AgInSeS (Pm)

This crystal was derived from AgInSe2 (R3m) by making a 1 + 1 superlattice of Se and S (11-20) planes (on the ordered crystal's own axes).

VASP relaxed the cell in r2SCAN, with PBE PAW potentials (S, Se, Ag, In_d), a 450 eV cutoff, Gaussian smearing of 0.1 eV. That geometry also served for the hybrid HSE06 (VASP). A copy was also relaxed with PBEsol (VASP) and the machine-learned potential MACE-MPA-0.

Computing times, on virtual CPUs of a shared Intel Xeon server
Method | k-points | One run
r2SCAN (VASP) | 9×6×5 | not given
r2SCAN (GPAW) | 9×6×5 | 5.5 min on 8 CPUs
PBEsol (VASP) | 9×6×5 | not given
mTASK (VASP) | 9×6×5 | not given
HSE06 (VASP) | 8×6×6 | not given
MACE-MPA-0 | n/a | under 1 s on 1 CPU
One run is the wall time to compute the 8-atom cell from scratch, at fixed geometry with those k-points, plus any analysis of its bands, orbitals and charges, which differs between methods. HSE06 (VASP) takes its exact exchange from every second k-point along each axis.

The formation energy's elemental references include the S8 molecule. HSE06 tends to make a metal's bands too wide and its moments too large, so a GGA is often nearer to measurement. The density of states is a broadened average over interpolated bands, and can be 20% or more from the value at the Fermi level itself.

The crystal is monoclinic (Pm). Its primitive cell in extended XYZ format, in Å:
8
Lattice="0 0 4.2381 7.2471 0.0242 0 -2.4997 6.886 0" pbc="T T T"
S -0.209 2.509 0
S 2.069 5.96 0
Se -1.633 5.906 2.119
Se 3.488 2.545 2.119
Ag 7.039 0.063 0
Ag -1.073 3.393 2.119
In 2.031 3.359 0
In 0.733 6.733 2.119

At 0 K, MACE-MPA-0 finds no imaginary vibration in a supercell of 16 atoms.

Method | Formation energy (eV/atom) | Volume per atom (Å³) | Bulk modulus (GPa) | Density of states within 0.4 eV of E_F (states/eV per atom)
r2SCAN | −0.461 | 26.47 | n/a | 0.16
HSE06 | n/a | n/a | n/a | 0.09
PBEsol | −0.324 | 25.68 | n/a | 0.18
MACE-MPA-0 | −0.356 | 27.43 | 40 | n/a

It has no band gap in r2SCAN, and the states at the Fermi level are mainly Ag d and Se p. It has none in HSE06 either.